Relaxed structures: In3Al4P4As3

Hydrostatic pressure was applied to In3Al4P4As3. The atoms and the lattice relaxed at each pressure.

In3Al4P4As3 (R3m), relaxed in HSE06 (our DFT code):
{"group": "R3m", "cell": {"a": 4.059, "c": 69.79}, "sites": [["Al", "3a", 0, 0, 0.002], ["Al", "3a", 0, 0, 0.4264], ["Al", "3a", 0, 0, 0.7155], ["Al", "3a", 0, 0, 0.8558], ["As", "3a", 0, 0, 0.0373], ["As", "3a", 0, 0, 0.1778], ["As", "3a", 0, 0, 0.8908], ["In", "3a", 0, 0, 0.14], ["In", "3a", 0, 0, 0.2885], ["In", "3a", 0, 0, 0.5723], ["P", "3a", 0, 0, 0.3253], ["P", "3a", 0, 0, 0.4602], ["P", "3a", 0, 0, 0.6087], ["P", "3a", 0, 0, 0.7495]]}

In3Al4P4As3 (R3m), relaxed in optB88-vdW (VASP):
{"group": "R3m", "cell": {"a": 4.087, "c": 70.352}, "sites": [["Al", "3a", 0, 0, 0.0021], ["Al", "3a", 0, 0, 0.4262], ["Al", "3a", 0, 0, 0.7156], ["Al", "3a", 0, 0, 0.8557], ["As", "3a", 0, 0, 0.0373], ["As", "3a", 0, 0, 0.1777], ["As", "3a", 0, 0, 0.8907], ["In", "3a", 0, 0, 0.1399], ["In", "3a", 0, 0, 0.2887], ["In", "3a", 0, 0, 0.5724], ["P", "3a", 0, 0, 0.3255], ["P", "3a", 0, 0, 0.4599], ["P", "3a", 0, 0, 0.6088], ["P", "3a", 0, 0, 0.7495]]}

In3Al4P4As3 (R3m), relaxed in MS1 (VASP):
{"group": "R3m", "cell": {"a": 4.072, "c": 70.061}, "sites": [["Al", "3a", 0, 0, 0.1442], ["Al", "3a", 0, 0, 0.2845], ["Al", "3a", 0, 0, 0.5736], ["Al", "3a", 0, 0, 0.998], ["As", "3a", 0, 0, 0.1092], ["As", "3a", 0, 0, 0.8222], ["As", "3a", 0, 0, 0.9627], ["In", "3a", 0, 0, 0.4277], ["In", "3a", 0, 0, 0.7115], ["In", "3a", 0, 0, 0.86], ["P", "3a", 0, 0, 0.2505], ["P", "3a", 0, 0, 0.3913], ["P", "3a", 0, 0, 0.5399], ["P", "3a", 0, 0, 0.6747]]}

In3Al4P4As3 (R3m), relaxed in r2SCAN+D4 (our DFT code):
{"group": "R3m", "cell": {"a": 4.046, "c": 69.599}, "sites": [["Al", "3a", 0, 0, 0.0021], ["Al", "3a", 0, 0, 0.4263], ["Al", "3a", 0, 0, 0.7155], ["Al", "3a", 0, 0, 0.8557], ["As", "3a", 0, 0, 0.0373], ["As", "3a", 0, 0, 0.1778], ["As", "3a", 0, 0, 0.8907], ["In", "3a", 0, 0, 0.14], ["In", "3a", 0, 0, 0.2886], ["In", "3a", 0, 0, 0.5723], ["P", "3a", 0, 0, 0.3254], ["P", "3a", 0, 0, 0.4601], ["P", "3a", 0, 0, 0.6087], ["P", "3a", 0, 0, 0.7495]]}

In3Al4P4As3 (R3m), at 1 GPa, relaxed in HSE06 (our DFT code):
{"group": "R3m", "cell": {"a": 4.041, "c": 69.496}, "sites": [["Al", "3a", 0, 0, 0.1443], ["Al", "3a", 0, 0, 0.2845], ["Al", "3a", 0, 0, 0.5737], ["Al", "3a", 0, 0, 0.998], ["As", "3a", 0, 0, 0.1092], ["As", "3a", 0, 0, 0.8222], ["As", "3a", 0, 0, 0.9627], ["In", "3a", 0, 0, 0.4276], ["In", "3a", 0, 0, 0.7114], ["In", "3a", 0, 0, 0.86], ["P", "3a", 0, 0, 0.2505], ["P", "3a", 0, 0, 0.3913], ["P", "3a", 0, 0, 0.5399], ["P", "3a", 0, 0, 0.6747]]}

In3Al4P4As3 (R3m), at 1 GPa, relaxed in PBEsol (our DFT code):
{"group": "R3m", "cell": {"a": 4.032, "c": 69.275}, "sites": [["Al", "3a", 0, 0, 0.0019], ["Al", "3a", 0, 0, 0.4263], ["Al", "3a", 0, 0, 0.7155], ["Al", "3a", 0, 0, 0.8557], ["As", "3a", 0, 0, 0.0373], ["As", "3a", 0, 0, 0.1778], ["As", "3a", 0, 0, 0.8908], ["In", "3a", 0, 0, 0.14], ["In", "3a", 0, 0, 0.2886], ["In", "3a", 0, 0, 0.5724], ["P", "3a", 0, 0, 0.3253], ["P", "3a", 0, 0, 0.4601], ["P", "3a", 0, 0, 0.6087], ["P", "3a", 0, 0, 0.7496]]}

In3Al4P4As3 (R3m), at 1 GPa, relaxed in r2SCAN (our DFT code):
{"group": "R3m", "cell": {"a": 4.041, "c": 69.524}, "sites": [["Al", "3a", 0, 0, 0.1443], ["Al", "3a", 0, 0, 0.2845], ["Al", "3a", 0, 0, 0.5737], ["Al", "3a", 0, 0, 0.9979], ["As", "3a", 0, 0, 0.1093], ["As", "3a", 0, 0, 0.8222], ["As", "3a", 0, 0, 0.9627], ["In", "3a", 0, 0, 0.4277], ["In", "3a", 0, 0, 0.7114], ["In", "3a", 0, 0, 0.86], ["P", "3a", 0, 0, 0.2505], ["P", "3a", 0, 0, 0.3913], ["P", "3a", 0, 0, 0.5399], ["P", "3a", 0, 0, 0.6746]]}

In3Al4P4As3 (R3m), at 1 GPa, relaxed in r2SCAN+D4 (our DFT code):
{"group": "R3m", "cell": {"a": 4.028, "c": 69.313}, "sites": [["Al", "3a", 0, 0, 0.1443], ["Al", "3a", 0, 0, 0.2845], ["Al", "3a", 0, 0, 0.5737], ["Al", "3a", 0, 0, 0.9979], ["As", "3a", 0, 0, 0.1094], ["As", "3a", 0, 0, 0.8222], ["As", "3a", 0, 0, 0.9627], ["In", "3a", 0, 0, 0.4277], ["In", "3a", 0, 0, 0.7113], ["In", "3a", 0, 0, 0.8599], ["P", "3a", 0, 0, 0.2505], ["P", "3a", 0, 0, 0.3913], ["P", "3a", 0, 0, 0.5399], ["P", "3a", 0, 0, 0.6746]]}

In3Al4P4As3 (R3m), at 2 GPa, relaxed in HSE06 (our DFT code):
{"group": "R3m", "cell": {"a": 4.025, "c": 69.219}, "sites": [["Al", "3a", 0, 0, 0.1443], ["Al", "3a", 0, 0, 0.2845], ["Al", "3a", 0, 0, 0.5737], ["Al", "3a", 0, 0, 0.998], ["As", "3a", 0, 0, 0.1093], ["As", "3a", 0, 0, 0.8222], ["As", "3a", 0, 0, 0.9627], ["In", "3a", 0, 0, 0.4276], ["In", "3a", 0, 0, 0.7114], ["In", "3a", 0, 0, 0.86], ["P", "3a", 0, 0, 0.2504], ["P", "3a", 0, 0, 0.3913], ["P", "3a", 0, 0, 0.5399], ["P", "3a", 0, 0, 0.6747]]}

In3Al4P4As3 (R3m), at 2 GPa, relaxed in PBEsol (our DFT code):
{"group": "R3m", "cell": {"a": 4.014, "c": 68.987}, "sites": [["Al", "3a", 0, 0, 0.0019], ["Al", "3a", 0, 0, 0.4262], ["Al", "3a", 0, 0, 0.7155], ["Al", "3a", 0, 0, 0.8557], ["As", "3a", 0, 0, 0.0373], ["As", "3a", 0, 0, 0.1778], ["As", "3a", 0, 0, 0.8907], ["In", "3a", 0, 0, 0.14], ["In", "3a", 0, 0, 0.2887], ["In", "3a", 0, 0, 0.5725], ["P", "3a", 0, 0, 0.3254], ["P", "3a", 0, 0, 0.4601], ["P", "3a", 0, 0, 0.6087], ["P", "3a", 0, 0, 0.7496]]}

In3Al4P4As3 (R3m), at 2 GPa, relaxed in r2SCAN (our DFT code):
{"group": "R3m", "cell": {"a": 4.024, "c": 69.247}, "sites": [["Al", "3a", 0, 0, 0.0021], ["Al", "3a", 0, 0, 0.4263], ["Al", "3a", 0, 0, 0.7155], ["Al", "3a", 0, 0, 0.8557], ["As", "3a", 0, 0, 0.0373], ["As", "3a", 0, 0, 0.1778], ["As", "3a", 0, 0, 0.8906], ["In", "3a", 0, 0, 0.1401], ["In", "3a", 0, 0, 0.2887], ["In", "3a", 0, 0, 0.5723], ["P", "3a", 0, 0, 0.3254], ["P", "3a", 0, 0, 0.4601], ["P", "3a", 0, 0, 0.6087], ["P", "3a", 0, 0, 0.7495]]}

In3Al4P4As3 (R3m), at 2 GPa, relaxed in r2SCAN+D4 (our DFT code):
{"group": "R3m", "cell": {"a": 4.012, "c": 69.043}, "sites": [["Al", "3a", 0, 0, 0.1443], ["Al", "3a", 0, 0, 0.2845], ["Al", "3a", 0, 0, 0.5737], ["Al", "3a", 0, 0, 0.9979], ["As", "3a", 0, 0, 0.1094], ["As", "3a", 0, 0, 0.8222], ["As", "3a", 0, 0, 0.9627], ["In", "3a", 0, 0, 0.4276], ["In", "3a", 0, 0, 0.7113], ["In", "3a", 0, 0, 0.8599], ["P", "3a", 0, 0, 0.2505], ["P", "3a", 0, 0, 0.3913], ["P", "3a", 0, 0, 0.5399], ["P", "3a", 0, 0, 0.6746]]}

In3Al4P4As3 (R3m), at 3 GPa, relaxed in HSE06 (our DFT code):
{"group": "R3m", "cell": {"a": 4.008, "c": 68.957}, "sites": [["Al", "3a", 0, 0, 0.002], ["Al", "3a", 0, 0, 0.4263], ["Al", "3a", 0, 0, 0.7155], ["Al", "3a", 0, 0, 0.8557], ["As", "3a", 0, 0, 0.0373], ["As", "3a", 0, 0, 0.1778], ["As", "3a", 0, 0, 0.8907], ["In", "3a", 0, 0, 0.14], ["In", "3a", 0, 0, 0.2887], ["In", "3a", 0, 0, 0.5724], ["P", "3a", 0, 0, 0.3254], ["P", "3a", 0, 0, 0.4601], ["P", "3a", 0, 0, 0.6087], ["P", "3a", 0, 0, 0.7496]]}

In3Al4P4As3 (R3m), at 3 GPa, relaxed in PBEsol (our DFT code):
{"group": "R3m", "cell": {"a": 3.998, "c": 68.714}, "sites": [["Al", "3a", 0, 0, 0.1444], ["Al", "3a", 0, 0, 0.2845], ["Al", "3a", 0, 0, 0.5738], ["Al", "3a", 0, 0, 0.9981], ["As", "3a", 0, 0, 0.1093], ["As", "3a", 0, 0, 0.8223], ["As", "3a", 0, 0, 0.9627], ["In", "3a", 0, 0, 0.4275], ["In", "3a", 0, 0, 0.7113], ["In", "3a", 0, 0, 0.86], ["P", "3a", 0, 0, 0.2504], ["P", "3a", 0, 0, 0.3912], ["P", "3a", 0, 0, 0.5399], ["P", "3a", 0, 0, 0.6746]]}

In3Al4P4As3 (R3m), at 3 GPa, relaxed in r2SCAN (our DFT code):
{"group": "R3m", "cell": {"a": 4.008, "c": 68.984}, "sites": [["Al", "3a", 0, 0, 0.0021], ["Al", "3a", 0, 0, 0.4263], ["Al", "3a", 0, 0, 0.7155], ["Al", "3a", 0, 0, 0.8557], ["As", "3a", 0, 0, 0.0373], ["As", "3a", 0, 0, 0.1778], ["As", "3a", 0, 0, 0.8906], ["In", "3a", 0, 0, 0.1401], ["In", "3a", 0, 0, 0.2887], ["In", "3a", 0, 0, 0.5724], ["P", "3a", 0, 0, 0.3254], ["P", "3a", 0, 0, 0.4601], ["P", "3a", 0, 0, 0.6087], ["P", "3a", 0, 0, 0.7495]]}

In3Al4P4As3 (R3m), at 3 GPa, relaxed in r2SCAN+D4 (our DFT code):
{"group": "R3m", "cell": {"a": 3.996, "c": 68.787}, "sites": [["Al", "3a", 0, 0, 0.1444], ["Al", "3a", 0, 0, 0.2845], ["Al", "3a", 0, 0, 0.5738], ["Al", "3a", 0, 0, 0.9979], ["As", "3a", 0, 0, 0.1094], ["As", "3a", 0, 0, 0.8222], ["As", "3a", 0, 0, 0.9627], ["In", "3a", 0, 0, 0.4276], ["In", "3a", 0, 0, 0.7113], ["In", "3a", 0, 0, 0.8599], ["P", "3a", 0, 0, 0.2505], ["P", "3a", 0, 0, 0.3913], ["P", "3a", 0, 0, 0.54], ["P", "3a", 0, 0, 0.6745]]}

In3Al4P4As3 (R3m), at 4 GPa, relaxed in HSE06 (our DFT code):
{"group": "R3m", "cell": {"a": 3.993, "c": 68.707}, "sites": [["Al", "3a", 0, 0, 0.1443], ["Al", "3a", 0, 0, 0.2845], ["Al", "3a", 0, 0, 0.5738], ["Al", "3a", 0, 0, 0.998], ["As", "3a", 0, 0, 0.1093], ["As", "3a", 0, 0, 0.8223], ["As", "3a", 0, 0, 0.9627], ["In", "3a", 0, 0, 0.4276], ["In", "3a", 0, 0, 0.7113], ["In", "3a", 0, 0, 0.86], ["P", "3a", 0, 0, 0.2504], ["P", "3a", 0, 0, 0.3913], ["P", "3a", 0, 0, 0.5399], ["P", "3a", 0, 0, 0.6746]]}

In3Al4P4As3 (R3m), at 4 GPa, relaxed in PBEsol (our DFT code):
{"group": "R3m", "cell": {"a": 3.982, "c": 68.456}, "sites": [["Al", "3a", 0, 0, 0.0019], ["Al", "3a", 0, 0, 0.4262], ["Al", "3a", 0, 0, 0.7155], ["Al", "3a", 0, 0, 0.8556], ["As", "3a", 0, 0, 0.0373], ["As", "3a", 0, 0, 0.1777], ["As", "3a", 0, 0, 0.8907], ["In", "3a", 0, 0, 0.14], ["In", "3a", 0, 0, 0.2888], ["In", "3a", 0, 0, 0.5725], ["P", "3a", 0, 0, 0.3254], ["P", "3a", 0, 0, 0.4601], ["P", "3a", 0, 0, 0.6088], ["P", "3a", 0, 0, 0.7496]]}

In3Al4P4As3 (R3m), at 4 GPa, relaxed in r2SCAN (our DFT code):
{"group": "R3m", "cell": {"a": 3.993, "c": 68.735}, "sites": [["Al", "3a", 0, 0, 0.1444], ["Al", "3a", 0, 0, 0.2845], ["Al", "3a", 0, 0, 0.5738], ["Al", "3a", 0, 0, 0.9979], ["As", "3a", 0, 0, 0.1094], ["As", "3a", 0, 0, 0.8222], ["As", "3a", 0, 0, 0.9627], ["In", "3a", 0, 0, 0.4276], ["In", "3a", 0, 0, 0.7112], ["In", "3a", 0, 0, 0.8599], ["P", "3a", 0, 0, 0.2505], ["P", "3a", 0, 0, 0.3913], ["P", "3a", 0, 0, 0.54], ["P", "3a", 0, 0, 0.6745]]}

In3Al4P4As3 (R3m), at 4 GPa, relaxed in optB88-vdW (VASP):
{"group": "R3m", "cell": {"a": 4.013, "c": 69.155}, "sites": [["Al", "3a", 0, 0, 0.0021], ["Al", "3a", 0, 0, 0.4261], ["Al", "3a", 0, 0, 0.7156], ["Al", "3a", 0, 0, 0.8556], ["As", "3a", 0, 0, 0.0373], ["As", "3a", 0, 0, 0.1777], ["As", "3a", 0, 0, 0.8905], ["In", "3a", 0, 0, 0.1399], ["In", "3a", 0, 0, 0.2889], ["In", "3a", 0, 0, 0.5725], ["P", "3a", 0, 0, 0.3256], ["P", "3a", 0, 0, 0.4598], ["P", "3a", 0, 0, 0.6088], ["P", "3a", 0, 0, 0.7495]]}

In3Al4P4As3 (R3m), at 4 GPa, relaxed in MS1 (VASP):
{"group": "R3m", "cell": {"a": 4.003, "c": 69.008}, "sites": [["Al", "3a", 0, 0, 0.0019], ["Al", "3a", 0, 0, 0.4263], ["Al", "3a", 0, 0, 0.7155], ["Al", "3a", 0, 0, 0.8557], ["As", "3a", 0, 0, 0.0372], ["As", "3a", 0, 0, 0.1778], ["As", "3a", 0, 0, 0.8907], ["In", "3a", 0, 0, 0.1402], ["In", "3a", 0, 0, 0.2888], ["In", "3a", 0, 0, 0.5724], ["P", "3a", 0, 0, 0.3254], ["P", "3a", 0, 0, 0.46], ["P", "3a", 0, 0, 0.6087], ["P", "3a", 0, 0, 0.7495]]}

In3Al4P4As3 (R3m), at 4 GPa, relaxed in r2SCAN+D4 (our DFT code):
{"group": "R3m", "cell": {"a": 3.981, "c": 68.544}, "sites": [["Al", "3a", 0, 0, 0.1444], ["Al", "3a", 0, 0, 0.2845], ["Al", "3a", 0, 0, 0.5738], ["Al", "3a", 0, 0, 0.9979], ["As", "3a", 0, 0, 0.1095], ["As", "3a", 0, 0, 0.8222], ["As", "3a", 0, 0, 0.9627], ["In", "3a", 0, 0, 0.4276], ["In", "3a", 0, 0, 0.7112], ["In", "3a", 0, 0, 0.8599], ["P", "3a", 0, 0, 0.2505], ["P", "3a", 0, 0, 0.3913], ["P", "3a", 0, 0, 0.54], ["P", "3a", 0, 0, 0.6745]]}
